Monoclinic TiWV2O8 from first principles

This crystal was modelled from TiVO4 (Pnc2; itself made from TiO2 by substitution) by making a 1 + 1 superlattice of Ti and W (001) planes (on the ordered crystal's own axes).

Method
Structure relaxed by r2SCAN in the program VASP. Also run on that structure: the hybrid HSEsol (VASP). Relaxed separately: PBEsol (VASP).

Computing times, on virtual CPUs of a shared Intel Xeon server
Method | k-points | One run
r2SCAN (VASP) | 7×6×6 | not given
r2SCAN (GPAW) | 7×6×6 | 22 min on 8 CPUs
PBEsol (VASP) | 7×6×6 | not given
SCAN (VASP) | 7×6×6 | not given
HSEsol (VASP) | 4×4×3 | not given
One run is the wall time to compute the 12-atom cell from scratch, at fixed geometry with those k-points, plus any analysis of its bands, orbitals and charges, which differs between methods.

Spin-orbit coupling is left out of the properties listed below, though the crystal holds W. The spins were started parallel, and another order may lie lower.

Structure
data_TiWV2O8
_symmetry_space_group_name_H-M 'P2'
_symmetry_Int_Tables_number 3
_cell_length_a 4.557
_cell_length_b 5.548
_cell_length_c 4.999
_cell_angle_alpha 90
_cell_angle_beta 90.33
_cell_angle_gamma 90
loop_
_atom_site_label
_atom_site_fract_x
_atom_site_fract_y
_atom_site_fract_z
O1 0.2787 0.3833 0.3217
O2 0.7622 0.1263 0.1567
O3 0.731 0.6196 0.1588
O4 0.2219 0.8847 0.3296
W1 0.5 0.3368 0
Ti1 0 0.8248 0
V1 0 0.1435 0.5
V2 0.5 0.667 0.5

Properties
Method | Band gap (eV) | Formation energy (eV/atom) | Spin moment per atom (μB) | Volume per atom (Å³)
r2SCAN | 0.24 | −2.747 | 0.33 | 10.53
HSEsol | 1.72 | n/a | 0.33 | n/a
PBEsol | 0.00 | −2.513 | 0.33 | 10.24

The r2SCAN gap is so narrow that the bands may be crossed or inverted. Local-orbital PBEsol in the program CP2K has no result, as it didn't converge within the allowed steps.

Stability
At 0 K, the machine-learned potential PET-OMat-S finds no imaginary vibration in a supercell of 48 atoms.